Ba2Zr2Co3O8 (I4/mmm)

This crystal was modelled from Sr2Zr2Ni3O8 (I4/mmm; itself made from La4Ni3O8 by substitution) by replacing Sr by Ba, then replacing Ni by Co.

Method
PBEsol: plane-wave DFT (Quantum ESPRESSO), gave the structure
PET-OMat-S: machine-learned potential, relaxed for itself
PBE: plane-wave DFT (VASP), at the PBEsol geometry

Computing times, on virtual CPUs of a shared server
Method | k-points | One run
PBEsol (Quantum ESPRESSO) | 8×8×8 | 8.5 min on 16 CPUs
PBE (VASP) | 8×8×8 | not given
PET-OMat-S | n/a | under 1 s on 1 CPU
One run is the wall time to compute the 15-atom cell from scratch, at fixed geometry with those k-points, plus any analysis of its bands, orbitals and charges, which differs between methods.

A machine-learned potential finds that this structure, once disturbed, distorts and gains at least 142 meV per atom. The density of states is a broadened average over interpolated bands, and can be 20% or more from the value at the Fermi level itself. PBEsol often misses the gap of magnetic compounds like this one. The spins were started parallel, and another order may lie lower.

Structure
The crystal is tetragonal (I4/mmm). Its primitive cell in POSCAR format:
Ba2Zr2Co3O8
1.0
0 -3.7939 0
-3.7939 0 0
1.8969 -1.8969 -13.9367
O Co Ba Zr
8 3 2 2
Direct
0.9017 0.5983 0.1966
0.75 0.75 0.5
0.4017 0.0983 0.1966
0.25 0.25 0.5
0 0.5 0
0.0983 0.4017 0.8034
0.5983 0.9017 0.8034
0.5 0 0
0.0894 0.9106 0.8213
0.9106 0.0894 0.1787
0 0 0
0.3043 0.6957 0.3913
0.6957 0.3043 0.6087
0.442 0.558 0.116
0.558 0.442 0.884

Properties
Method | Formation energy (eV/atom) | Spin moment per atom (μB) | Volume per atom (Å³) | Density of states within 0.4 eV of E_F (states/eV per atom)
PBEsol | −1.915 | 0.20 | 13.37 | 0.59
PET-OMat-S | n/a | n/a | 14.80 | n/a
PBE | n/a | 0.25 | n/a | 0.51

It has no band gap in PBEsol, and the states at the Fermi level are mainly Co d and O p.

Stability
At 0 K, PET-OMat-S finds it unstable, with imaginary vibration at the zone centre (down to 225i cm⁻¹).